Relaxed structures: Cu2ZnSnS4

In Cu2ZnSnS4, one Sn atom in 4 was replaced by Be or Ca. All runs used one cell of 32 atoms, in which the atoms and the lattice relaxed.

Cu2ZnSnS4 (I-42m), relaxed in r2SCAN+rVV10:
{"group": "I-42m", "cell": {"a": 5.385, "c": 10.796}, "sites": [["Cu", "4d", 0, 0.5, 0.25], ["S", "8i", 0.2421, 0.2421, 0.8669], ["Sn", "2b", 0, 0, 0.5], ["Zn", "2a", 0, 0, 0]]}

Be substituting for Sn in Cu2ZnSnS4 (I-42m), 1 in 4, spin-polarized, relaxed in r2SCAN:
{"group": "I-4m2", "cell": {"a": 7.505, "c": 21.749}, "sites": [["Be", "2a", 0, 0, 0], ["Cu", "16j", 0.2368, 0.2471, 0.8799], ["S", "8i", 0, 0.2335, 0.943], ["S", "8i", 0, 0.2395, 0.1834], ["S", "8i", 0, 0.245, 0.6812], ["S", "8i", 0, 0.2587, 0.4329], ["Sn", "2b", 0, 0, 0.5], ["Sn", "2c", 0, 0.5, 0.25], ["Sn", "2d", 0, 0.5, 0.75], ["Zn", "4e", 0, 0, 0.2523], ["Zn", "4f", 0, 0.5, 0.5038]]}

Be substituting for Sn in Cu2ZnSnS4 (I-42m), 1 in 4, spin-polarized, relaxed in PBEsol:
{"group": "I-4m2", "cell": {"a": 7.448, "c": 21.572}, "sites": [["Be", "2a", 0, 0, 0], ["Cu", "16j", 0.2372, 0.2471, 0.8794], ["S", "8i", 0, 0.2332, 0.9428], ["S", "8i", 0, 0.2375, 0.1825], ["S", "8i", 0, 0.2437, 0.6799], ["S", "8i", 0, 0.2609, 0.4321], ["Sn", "2b", 0, 0, 0.5], ["Sn", "2c", 0, 0.5, 0.25], ["Sn", "2d", 0, 0.5, 0.75], ["Zn", "4e", 0, 0, 0.2526], ["Zn", "4f", 0, 0.5, 0.5036]]}

Be substituting for Sn in Cu2ZnSnS4 (I-42m), 1 in 4, spin-polarized, relaxed in r2SCAN+rVV10:
{"group": "I-4m2", "cell": {"a": 7.472, "c": 21.665}, "sites": [["Be", "2a", 0, 0, 0], ["Cu", "16j", 0.2367, 0.2472, 0.8798], ["S", "8i", 0, 0.2334, 0.9431], ["S", "8i", 0, 0.239, 0.1833], ["S", "8i", 0, 0.2448, 0.681], ["S", "8i", 0, 0.2592, 0.4327], ["Sn", "2b", 0, 0, 0.5], ["Sn", "2c", 0, 0.5, 0.25], ["Sn", "2d", 0, 0.5, 0.75], ["Zn", "4e", 0, 0, 0.2524], ["Zn", "4f", 0, 0.5, 0.5037]]}

Ca substituting for Sn in Cu2ZnSnS4 (I-42m), 1 in 4, relaxed in r2SCAN:
{"group": "I-4m2", "cell": {"a": 7.659, "c": 21.933}, "sites": [["Ca", "2a", 0, 0, 0], ["Cu", "16j", 0.2443, 0.2468, 0.6252], ["S", "8i", 0, 0.2346, 0.6878], ["S", "8i", 0, 0.2486, 0.1812], ["S", "8i", 0, 0.2593, 0.4349], ["S", "8i", 0, 0.2713, 0.9265], ["Sn", "2b", 0, 0, 0.5], ["Sn", "2c", 0, 0.5, 0.25], ["Sn", "2d", 0, 0.5, 0.75], ["Zn", "4e", 0, 0, 0.2439], ["Zn", "4f", 0, 0.5, 0.5069]]}

Ca substituting for Sn in Cu2ZnSnS4 (I-42m), 1 in 4, relaxed in PBEsol:
{"group": "I-4m2", "cell": {"a": 7.604, "c": 21.73}, "sites": [["Ca", "2a", 0, 0, 0], ["Cu", "16j", 0.2446, 0.2472, 0.6255], ["S", "8i", 0, 0.2328, 0.6865], ["S", "8i", 0, 0.2466, 0.1801], ["S", "8i", 0, 0.2608, 0.4337], ["S", "8i", 0, 0.2725, 0.9263], ["Sn", "2b", 0, 0, 0.5], ["Sn", "2c", 0, 0.5, 0.25], ["Sn", "2d", 0, 0.5, 0.75], ["Zn", "4e", 0, 0, 0.2441], ["Zn", "4f", 0, 0.5, 0.5056]]}

Ca substituting for Sn in Cu2ZnSnS4 (I-42m), 1 in 4, relaxed in r2SCAN+rVV10:
{"group": "I-4m2", "cell": {"a": 7.625, "c": 21.842}, "sites": [["Ca", "2a", 0, 0, 0], ["Cu", "16j", 0.244, 0.2463, 0.6253], ["S", "8i", 0, 0.2338, 0.6877], ["S", "8i", 0, 0.2485, 0.1809], ["S", "8i", 0, 0.2598, 0.4348], ["S", "8i", 0, 0.2716, 0.9263], ["Sn", "2b", 0, 0, 0.5], ["Sn", "2c", 0, 0.5, 0.25], ["Sn", "2d", 0, 0.5, 0.75], ["Zn", "4e", 0, 0, 0.2435], ["Zn", "4f", 0, 0.5, 0.5067]]}

Ca substituting for Sn in Cu2ZnSnS4 (I-42m), 1 in 4, relaxed in HSE06:
{"group": "I-4m2", "cell": {"a": 7.695, "c": 22.157}, "sites": [["Ca", "2a", 0, 0, 0], ["Cu", "16j", 0.245, 0.245, 0.6248], ["S", "8i", 0, 0.2376, 0.6892], ["S", "8i", 0, 0.2518, 0.1826], ["S", "8i", 0, 0.2574, 0.4366], ["S", "8i", 0, 0.2688, 0.9266], ["Sn", "2b", 0, 0, 0.5], ["Sn", "2c", 0, 0.5, 0.25], ["Sn", "2d", 0, 0.5, 0.75], ["Zn", "4e", 0, 0, 0.2441], ["Zn", "4f", 0, 0.5, 0.509]]}
